Relaxed structures: MoCrC

One point defect at a time was put into MoCrC: Cr vacancy; Cr-on-Mo antisite; Cr interstitial. The perfect cell has 27 atoms. Its lattice was held, and the atoms relaxed.

MoCrC (P3m1), relaxed in r2SCAN:
{"group": "P3m1", "cell": {"a": 2.941, "c": 4.449}, "sites": [["C", "1a", 0, 0, 0.479], ["Cr", "1b", "1/3", "2/3", 0.2602], ["Mo", "1c", "2/3", "1/3", 0.7608]]}

A neutral Cr vacancy in MoCrC (P3m1), 27-atom cell, relaxed in r2SCAN:
{"group": "R3m", "cell": {"a": 8.822, "c": 13.346}, "sites": [["C", "9b", 0.2211, 0.4421, 0.6167], ["C", "9b", 0.2213, 0.4425, 0.2848], ["C", "9b", 0.2221, 0.111, 0.2872], ["Cr", "3a", 0, 0, 0.0253], ["Cr", "3a", 0, 0, 0.6893], ["Cr", "18c", 0.0012, 0.3365, 0.6899], ["Mo", "9b", 0.1086, 0.2172, 0.193], ["Mo", "9b", 0.11, 0.2201, 0.8569], ["Mo", "9b", 0.1104, 0.5552, 0.1908]]}

A neutral Cr vacancy in MoCrC (P3m1), 27-atom cell, relaxed in PBEsol:
{"group": "R3m", "cell": {"a": 8.775, "c": 13.269}, "sites": [["C", "9b", 0.2197, 0.1099, 0.9544], ["C", "9b", 0.2214, 0.4427, 0.2829], ["C", "9b", 0.2214, 0.4427, 0.9511], ["Cr", "3a", 0, 0, 0.3561], ["Cr", "3a", 0, 0, 0.6915], ["Cr", "18c", 0.0014, 0.3364, 0.3566], ["Mo", "9b", 0.1088, 0.2176, 0.8597], ["Mo", "9b", 0.1102, 0.5551, 0.8575], ["Mo", "9b", 0.1107, 0.2215, 0.5236]]}

A neutral Cr-on-Mo antisite in MoCrC (P3m1), 27-atom cell, relaxed in r2SCAN:
{"group": "R3m", "cell": {"a": 8.822, "c": 13.346}, "sites": [["C", "9b", 0.1083, 0.2166, 0.0598], ["C", "9b", 0.1101, 0.5551, 0.0622], ["C", "9b", 0.111, 0.222, 0.7298], ["Cr", "3a", 0, 0, 0.9782], ["Cr", "9b", 0.2208, 0.4416, 0.1349], ["Cr", "9b", 0.2209, 0.4419, 0.4694], ["Cr", "9b", 0.2221, 0.4441, 0.8022], ["Mo", "3a", 0, 0, 0.3028], ["Mo", "3a", 0, 0, 0.6361], ["Mo", "18c", 0.0021, 0.3352, 0.6347]]}

A neutral Cr-on-Mo antisite in MoCrC (P3m1), 27-atom cell, relaxed in PBEsol:
{"group": "R3m", "cell": {"a": 8.775, "c": 13.269}, "sites": [["C", "9b", 0.1084, 0.2168, 0.0597], ["C", "9b", 0.1101, 0.555, 0.062], ["C", "9b", 0.111, 0.2221, 0.7295], ["Cr", "3a", 0, 0, 0.9774], ["Cr", "9b", 0.221, 0.442, 0.135], ["Cr", "9b", 0.2214, 0.4429, 0.4696], ["Cr", "9b", 0.2219, 0.111, 0.1356], ["Mo", "3a", 0, 0, 0.3027], ["Mo", "3a", 0, 0, 0.6358], ["Mo", "18c", 0.0019, 0.335, 0.6349]]}

A neutral Cr interstitial in MoCrC (P3m1), 27-atom cell, relaxed in r2SCAN:
{"group": "R3m", "cell": {"a": 8.822, "c": 13.346}, "sites": [["C", "3a", 0, 0, 0.1741], ["C", "3a", 0, 0, 0.5078], ["C", "3a", 0, 0, 0.8344], ["C", "18c", 0.0093, 0.3417, 0.8414], ["Cr", "3a", 0, 0, 0.6518], ["Cr", "9b", 0.0781, 0.539, 0.2459], ["Cr", "9b", 0.1076, 0.2152, 0.2495], ["Cr", "9b", 0.1098, 0.2197, 0.9118], ["Mo", "9b", 0.2125, 0.4249, 0.4153], ["Mo", "9b", 0.2183, 0.1092, 0.0779], ["Mo", "9b", 0.222, 0.111, 0.4154]]}

A neutral Cr interstitial in MoCrC (P3m1), 27-atom cell, relaxed in PBEsol:
{"group": "R3m", "cell": {"a": 8.775, "c": 13.269}, "sites": [["C", "3a", 0, 0, 0.1652], ["C", "3a", 0, 0, 0.507], ["C", "3a", 0, 0, 0.8423], ["C", "18c", 0.0095, 0.3418, 0.1745], ["Cr", "3a", 0, 0, 0.9871], ["Cr", "9b", 0.0793, 0.5397, 0.5793], ["Cr", "9b", 0.1076, 0.2153, 0.5831], ["Cr", "9b", 0.1093, 0.2186, 0.2448], ["Mo", "9b", 0.2114, 0.4229, 0.7485], ["Mo", "9b", 0.2182, 0.1091, 0.4113], ["Mo", "9b", 0.222, 0.111, 0.7489]]}
